Cubic MnIrCoAl from first principles

The starting structure is a calculated one from the Open Quantum Materials Database.

Our DFT code relaxed the cell in PBEsol, with our DFT code's soft PAW datasets, plane waves to 420 eV, Gaussian smearing of 0.1 eV. That geometry also served for the hybrid HSE06 (our DFT code) and r2SCAN-L (VASP). A copy was also relaxed with the machine-learned potential SevenNet-0.

Computing times, on virtual CPUs of a shared AMD EPYC server
Method | k-points | One run
PBEsol (our DFT code) | 10×10×10 | 42 s on 1 CPU
r2SCAN-L (VASP) | 10×10×10 | not given
r2SCAN (our DFT code) | 10×10×10 | 22 s on 1 CPU
MGGAC (VASP) | 10×10×10 | not given
HSE06 (our DFT code) | 10×10×10 | 63 s on 8 CPUs
SevenNet-0 | n/a | under 1 s on 1 CPU
PBEsol+DMFT (w2dynamics) | 10×10×10 | not given
One run is the wall time to compute the 4-atom cell from scratch, at fixed geometry with those k-points, plus any analysis of its bands, orbitals and charges, which differs between methods. DMFT's k-points and times are for primitive cells, which can have fewer atoms, and one run covers its bands and all the iterations of its loop.

The formation energy's elemental references include antiferromagnetic fcc Mn. HSE06 tends to make a metal's bands too wide and its moments too large, so a GGA is often nearer to measurement. r2SCAN-L is an orbital-free form of r2SCAN, which takes the density's Laplacian in place of the kinetic energy density. The density of states is a broadened average over interpolated bands, and can be 20% or more from the value at the Fermi level itself. Bulk MnIrCoAl was computed with parallel spins. At its relaxed geometry under PBEsol, one antiparallel start ends about 60 meV per magnetic atom higher, and no other order was tried.

The crystal is cubic (F-43m). Its primitive cell in fractional coordinates:
a, b, c = 4.125, 4.125, 4.125 Å; α, β, γ = 60°, 60°, 60°
Al 0.5 0.5 0.5
Mn 0 0 0
Co 0.75 0.75 0.75
Ir 0.25 0.25 0.25

At 0 K, PBEsol finds no imaginary vibration at the zone centre.

Property | Method and value
Formation energy (eV/atom) | PBEsol gives −0.437, SevenNet-0 gives −0.525
Spin moment per atom (μB) | PBEsol gives 1.00, HSE06 gives 1.22, r2SCAN-L gives 1.01
Volume per atom (Å³) | PBEsol gives 12.41, SevenNet-0 gives 13.03
Bulk modulus (GPa) | PBEsol gives 231, SevenNet-0 gives 205
Density of states at E_F (states/eV per atom) | PBEsol gives 0.52, HSE06 gives 0.44, r2SCAN-L gives 0.45
Shear modulus (GPa) | PBEsol gives 107, SevenNet-0 gives 37
Debye temperature from elasticity (K) | PBEsol gives 444, SevenNet-0 gives 269

It has no band gap in PBEsol, and the states at the Fermi level are mainly Mn d, Ir d and Co d. It has none in HSE06 either. Dynamical mean-field theory (PBEsol+DMFT in w2dynamics; U = 7.3 eV and J = 0.88 eV on Co d; U = 6 eV and J = 0.76 eV on Mn d) describes the paramagnet at 600 K. Such results depend on U and J. The paramagnet is a bad metal, in which d electrons of Mn scatter too strongly to form quasiparticles, so it has no mass enhancement. It has unscreened d moments of up to 3.4 μB.